Relaxed structures: TiS2

In TiS2, one Ti atom in 9 was replaced by Li, Cr or Ni. All runs used one cell of 27 atoms, in which the atoms and the lattice relaxed.

Li substituting for Ti in TiS2 (P-3m1), 1 in 9, relaxed in r2SCAN+rVV10 (our DFT code):
{"group": "R-3m", "cell": {"a": 10.271, "c": 16.725}, "sites": [["Li", "3a", 0, 0, 0], ["S", "18h", 0.0999, 0.55, 0.5826], ["S", "18h", 0.1104, 0.2208, 0.2504], ["S", "18h", 0.111, 0.222, 0.5825], ["Ti", "6c", 0, 0, 0.3326], ["Ti", "18f", 0, 0.3291, 0]]}

Li substituting for Ti in TiS2 (P-3m1), 1 in 9, relaxed in rVV10 (our DFT code):
{"group": "R-3m", "cell": {"a": 10.373, "c": 16.766}, "sites": [["Li", "3a", 0, 0, 0], ["S", "18h", 0.1003, 0.5502, 0.5818], ["S", "18h", 0.1106, 0.2211, 0.2497], ["S", "18h", 0.111, 0.2219, 0.5819], ["Ti", "6c", 0, 0, 0.3319], ["Ti", "18f", 0, 0.3285, 0]]}

Cr substituting for Ti in TiS2 (P-3m1), 1 in 9, spin-polarized, relaxed in r2SCAN+rVV10 (our DFT code):
{"group": "R-3m", "cell": {"a": 10.197, "c": 17.041}, "sites": [["Cr", "3a", 0, 0, 0], ["S", "18h", 0.1101, 0.2202, 0.9176], ["S", "18h", 0.1106, 0.5553, 0.9176], ["S", "18h", 0.1111, 0.2221, 0.584], ["Ti", "6c", 0, 0, 0.3317], ["Ti", "18f", 0, 0.33, 0]]}

Cr substituting for Ti in TiS2 (P-3m1), 1 in 9, spin-polarized, relaxed in rVV10 (our DFT code):
{"group": "R-3m", "cell": {"a": 10.282, "c": 17.047}, "sites": [["Cr", "3a", 0, 0, 0], ["S", "18h", 0.1095, 0.2191, 0.9167], ["S", "18h", 0.1104, 0.5552, 0.9166], ["S", "18h", 0.1111, 0.5556, 0.2498], ["Ti", "6c", 0, 0, 0.3315], ["Ti", "18f", 0, 0.3298, 0]]}

Ni substituting for Ti in TiS2 (P-3m1), 1 in 9, relaxed in r2SCAN+rVV10 (our DFT code):
{"group": "R-3m", "cell": {"a": 10.179, "c": 17.264}, "sites": [["Ni", "3a", 0, 0, 0], ["S", "18h", 0.1061, 0.2123, 0.9219], ["S", "18h", 0.1109, 0.2218, 0.5849], ["S", "18h", 0.111, 0.2221, 0.2511], ["Ti", "6c", 0, 0, 0.3337], ["Ti", "18f", 0, 0.3334, 0]]}

Ni substituting for Ti in TiS2 (P-3m1), 1 in 9, relaxed in rVV10 (our DFT code):
{"group": "R-3m", "cell": {"a": 10.277, "c": 17.168}, "sites": [["Ni", "3a", 0, 0, 0], ["S", "18h", 0.1072, 0.2144, 0.9201], ["S", "18h", 0.1109, 0.2217, 0.2497], ["S", "18h", 0.1109, 0.2219, 0.5834], ["Ti", "6c", 0, 0, 0.334], ["Ti", "18f", 0, 0.3335, 0]]}

Ni substituting for Ti in TiS2 (P-3m1), 1 in 9, relaxed in LDA (CP2K):
{"group": "R-3m", "cell": {"a": 9.912, "c": 16.253}, "sites": [["Ni", "3a", 0, 0, 0], ["S", "18h", 0.1071, 0.2142, 0.9163], ["S", "18h", 0.1107, 0.2213, 0.2456], ["S", "18h", 0.1111, 0.2222, 0.5791], ["Ti", "6c", 0, 0, 0.334], ["Ti", "18f", 0, 0.3336, 0]]}
